Computed properties of MgFeGa (I4mm)

This crystal was derived from MgRuGa (I4mm) by replacing Ru by Fe.

How was it computed?
We optimised the atoms and lattice with plane-wave PBEsol in our DFT code, keeping the symmetry. For comparison we relaxed it with the hybrid HSE06 (our DFT code) and the machine-learned potential SevenNet-0.

Computing times, on virtual CPUs of a shared AMD EPYC server
Method | k-points | One run
PBEsol (our DFT code) | 11×11×11 | 40 s on 1 CPU
rMGGAC (VASP) | 11×11×11 | not given
r2SCAN (VASP) | 11×11×11 | not given
HSE06 (our DFT code) | 9×9×9 | 54 s on 6 CPUs
HISS (our DFT code) | 9×9×9 | 56 s on 6 CPUs
SevenNet-0 | n/a | under 1 s on 1 CPU
PBEsol+DMFT (w2dynamics) | 20×20×20 | not given
One run is the wall time to compute the 3-atom cell from scratch, at fixed geometry with those k-points, plus any analysis of its bands, orbitals and charges, which differs between methods. DMFT's k-points and times are for primitive cells, which can have fewer atoms, and one run covers its bands and all the iterations of its loop.

PBEsol: This metal's shear constants change too much with the k-mesh or smearing to give. HSE06 tends to make a metal's bands too wide and its moments too large, so a GGA is often nearer to measurement. The density of states is a broadened average over interpolated bands, and can be 20% or more from the value at the Fermi level itself. Bulk MgFeGa was computed with parallel spins. At its relaxed geometry under PBEsol, the lower of two antiparallel starts ends about 20 meV per magnetic atom lower, so the moment, gap and stability given are not the ground state's.

Where are the atoms?
data_MgFeGa
_symmetry_space_group_name_H-M 'I4mm'
_symmetry_Int_Tables_number 107
_cell_length_a 3.02
_cell_length_b 3.02
_cell_length_c 9.423
_cell_angle_alpha 90
_cell_angle_beta 90
_cell_angle_gamma 90
loop_
_atom_site_label
_atom_site_fract_x
_atom_site_fract_y
_atom_site_fract_z
Mg1 0 0 0.0035
Ga1 0 0 0.2955
Fe1 0 0 0.6791

What is known of its stability?
At 0 K, PBEsol finds no imaginary vibration at the zone centre, though SevenNet-0 finds a vibration that is very soft or unstable. In PBEsol it is unstable against its elements.

What does the calculation predict?
Property | PBEsol | HSE06 | SevenNet-0
Formation energy (eV/atom) | 0.025 | n/a | −0.009
Spin moment per atom (μB) | 0.20 | 0.84 | n/a
Volume per atom (Å³) | 14.33 | n/a | 14.66
Bulk modulus (GPa) | 71 | n/a | 74
Density of states at E_F (states/eV per atom) | 0.82 | 0.24 | n/a
Highest phonon at Γ (cm⁻¹) | 293 | n/a | 311

It has no band gap in PBEsol, and the states at the Fermi level are mainly Fe d. It has none in HSE06 or HISS either. Dynamical mean-field theory (PBEsol+DMFT in w2dynamics; U = 6.6 eV and J = 0.82 eV on Fe d) describes the paramagnet at 600 K. Such results depend on U and J. The paramagnet is a Fermi liquid. It has a mass enhancement of 2.0 and unscreened d moments of up to 0.8 μB.